Relaxed structures: BaCu2P2

Films of BaCu2P2 with (100) faces were cut to different thicknesses. Each has the bulk's composition, and bare surfaces. Indices refer to the conventional cell of the ordered crystal (P4/nmm). The in-plane lattice was held at the bulk's, and all atoms relaxed.

BaCu2P2 (P4/nmm), relaxed in r2SCAN+D3(BJ):
{"group": "P4/nmm", "origin": 2, "cell": {"a": 4.261, "c": 9.804}, "sites": [["Ba", "2c", 0.25, 0.25, 0.7521], ["Cu", "2a", 0.25, 0.75, 0], ["Cu", "2c", 0.25, 0.25, 0.3892], ["P", "2b", 0.25, 0.75, 0.5], ["P", "2c", 0.25, 0.25, 0.1257]]}

The (100) surface of BaCu2P2 (P4/nmm), 4.2 Å film, relaxed in r2SCAN:
10
Lattice="4.2901 0 0 0 9.9102 0 0 0 15.1159" pbc="T T F"
Ba 2.145 2.809 6.11
P 0 5.215 6.328
Cu 2.145 6.063 6.775
P 2.145 8.448 6.838
Cu 0 9.502 6.99
Cu 2.145 0.408 8.126
P 0 1.462 8.278
Cu 0 3.847 8.341
P 2.145 4.695 8.788
Ba 0 7.101 9.006

The (100) surface of BaCu2P2 (P4/nmm), 4.2 Å film, relaxed in PBEsol:
10
Lattice="4.2321 0 0 0 9.7347 0 0 0 15.1159" pbc="T T F"
Ba 2.116 2.736 6.145
P 0 5.104 6.36
Cu 2.116 5.977 6.764
P 2.116 8.306 6.784
Cu 0 9.354 6.964
Cu 2.116 0.381 8.152
P 0 1.428 8.331
Cu 0 3.757 8.352
P 2.116 4.631 8.756
Ba 0 6.999 8.971

The (100) surface of BaCu2P2 (P4/nmm), 4.2 Å film, relaxed in r2SCAN+D3(BJ):
10
Lattice="4.2608 0 0 0 9.8044 0 0 0 15.1159" pbc="T T F"
Ba 2.13 2.748 6.11
P 0 5.149 6.331
Cu 2.13 6.006 6.766
P 2.13 8.374 6.791
Cu 0 9.419 6.962
Cu 2.13 0.385 8.153
P 0 1.431 8.325
Cu 0 3.798 8.35
P 2.13 4.655 8.785
Ba 0 7.057 9.005

The (100) surface of BaCu2P2 (P4/nmm), 6.3 Å film, relaxed in r2SCAN:
15
Lattice="4.2901 0 0 0 9.9102 0 0 0 17.2319" pbc="T T F"
Ba 2.145 2.491 6.3
P 0 4.957 6.43
Cu 2.145 6.08 6.55
P 2.145 8.771 6.505
Cu 0 9.732 6.86
Cu 2.145 0.05 8.616
P 0 1.389 8.616
Cu 0 3.903 8.616
P 2.145 4.887 8.616
Ba 0 7.331 8.616
Cu 0 9.732 10.372
Cu 2.145 6.08 10.682
P 2.145 8.771 10.727
P 0 4.957 10.802
Ba 2.145 2.491 10.931

The (100) surface of BaCu2P2 (P4/nmm), 6.3 Å film, relaxed in PBEsol:
15
Lattice="4.2321 0 0 0 9.7347 0 0 0 17.2319" pbc="T T F"
Ba 2.116 2.453 6.335
P 0 4.88 6.474
P 2.116 8.558 6.514
Cu 2.116 6.051 6.57
Cu 0 9.551 6.862
Cu 2.116 0.033 8.616
P 0 1.359 8.616
Cu 0 3.789 8.616
P 2.116 4.811 8.616
Ba 0 7.198 8.616
Cu 0 9.551 10.37
Cu 2.116 6.051 10.662
P 2.116 8.558 10.718
P 0 4.88 10.758
Ba 2.116 2.453 10.897

The (100) surface of BaCu2P2 (P4/nmm), 6.3 Å film, relaxed in r2SCAN+D3(BJ):
15
Lattice="4.2608 0 0 0 9.8044 0 0 0 17.2319" pbc="T T F"
Ba 2.13 2.459 6.289
P 0 4.911 6.433
Cu 2.13 6.059 6.546
P 2.13 8.651 6.497
Cu 0 9.622 6.854
Cu 2.13 0.046 8.616
P 0 1.37 8.616
Cu 0 3.845 8.616
P 2.13 4.836 8.616
Ba 0 7.251 8.616
Cu 0 9.622 10.378
Cu 2.13 6.059 10.686
P 2.13 8.651 10.735
P 0 4.911 10.799
Ba 2.13 2.459 10.943

The (100) surface of BaCu2P2 (P4/nmm), 8.5 Å film, relaxed in r2SCAN:
20
Lattice="4.2901 0 0 0 9.9102 0 0 0 19.3478" pbc="T T F"
Ba 2.145 2.407 6.214
P 0 4.778 6.199
Cu 2.145 5.517 6.528
P 2.145 9.116 6.555
Cu 0 9.885 6.821
Cu 0 3.817 8.44
Ba 0 7.311 8.355
P 0 1.365 8.665
Cu 2.145 0.072 8.779
P 2.145 4.909 8.78
P 0 5.001 10.568
Cu 0 9.838 10.569
P 2.145 8.545 10.683
Cu 2.145 6.093 10.908
Ba 2.145 2.599 10.993
Cu 2.145 0.026 12.526
P 0 0.794 12.793
Cu 0 4.393 12.819
P 2.145 5.132 13.148
Ba 0 7.503 13.134

The (100) surface of BaCu2P2 (P4/nmm), 8.5 Å film, relaxed in PBEsol:
20
Lattice="4.2321 0 0 0 9.7347 0 0 0 19.3478" pbc="T T F"
Ba 2.116 2.456 6.352
P 0 4.958 6.398
Cu 2.116 6.041 6.551
P 2.116 8.548 6.569
Cu 0 9.523 6.822
Cu 0 3.815 8.505
P 0 1.29 8.578
P 2.116 4.852 8.601
Ba 0 7.221 8.647
Cu 2.116 0 8.655
Cu 0 0 10.693
Ba 2.116 2.514 10.701
P 0 4.882 10.747
Cu 2.116 5.92 10.843
P 2.116 8.445 10.77
Cu 2.116 0.212 12.526
P 0 1.187 12.779
Cu 0 3.693 12.796
P 2.116 4.776 12.95
Ba 0 7.278 12.996

The (100) surface of BaCu2P2 (P4/nmm), 8.5 Å film, relaxed in r2SCAN+D3(BJ):
20
Lattice="4.2608 0 0 0 9.8044 0 0 0 19.3478" pbc="T T F"
Ba 2.13 2.397 6.229
P 0 4.778 6.211
Cu 2.13 5.568 6.501
P 2.13 8.955 6.546
Cu 0 9.755 6.825
Cu 0 3.79 8.449
Ba 0 7.239 8.407
P 0 1.346 8.655
P 2.13 4.86 8.739
Cu 2.13 0.065 8.755
P 0 4.944 10.608
Cu 0 9.739 10.593
P 2.13 8.458 10.692
Ba 2.13 2.565 10.941
Cu 2.13 6.015 10.898
Cu 2.13 0.05 12.523
P 0 0.849 12.802
Cu 0 4.236 12.846
P 2.13 5.027 13.136
Ba 0 7.408 13.119
